Crystal record: Li2SeO (P-6m2)

The starting structure is that of LiO (P6_3/mmc), with half of the O replaced by Se in one ordered arrangement.

Structure relaxed by PBE in the program VASP. Relaxed separately: the machine-learned potential SevenNet-0.

Computing times, on virtual CPUs of a shared server
Method | k-points | One run
PBE (VASP) | 12×12×4 | 93 s on 1 CPU
SevenNet-0 | n/a | under 1 s on 1 CPU
One run is the wall time to compute the 8-atom cell from scratch, at fixed geometry with those k-points, plus any analysis of its bands, orbitals and charges, which differs between methods.

A machine-learned potential finds that this structure, once disturbed, distorts and gains at least 100 meV per atom. The density of states is a broadened average over interpolated bands, and can be 20% or more from the value at the Fermi level itself.

Formation energy (eV/atom): PBE gives −0.945, SevenNet-0 gives −1.007
Volume per atom (Å³): PBE gives 14.13, SevenNet-0 gives 13.42
Bulk modulus (GPa): SevenNet-0 gives 48
Density of states at E_F (states/eV per atom): PBE gives 0.15

It has no band gap in PBE, and the states at the Fermi level are mainly Se p.

At 0 K, SevenNet-0 finds a vibration that is very soft or unstable.

The crystal is hexagonal (P-6m2). Its primitive cell in POSCAR format:
Li2SeO
1.0
3.7822 0 0
-1.8911 3.2755 0
0 0 9.1236
Li O Se
4 2 2
Direct
0.6667 0.3333 0.7849
0.6667 0.3333 0.2151
0 0 0
0.3333 0.6667 0.5
0.3333 0.6667 0.9151
0.3333 0.6667 0.0849
0 0 0.3641
0 0 0.6359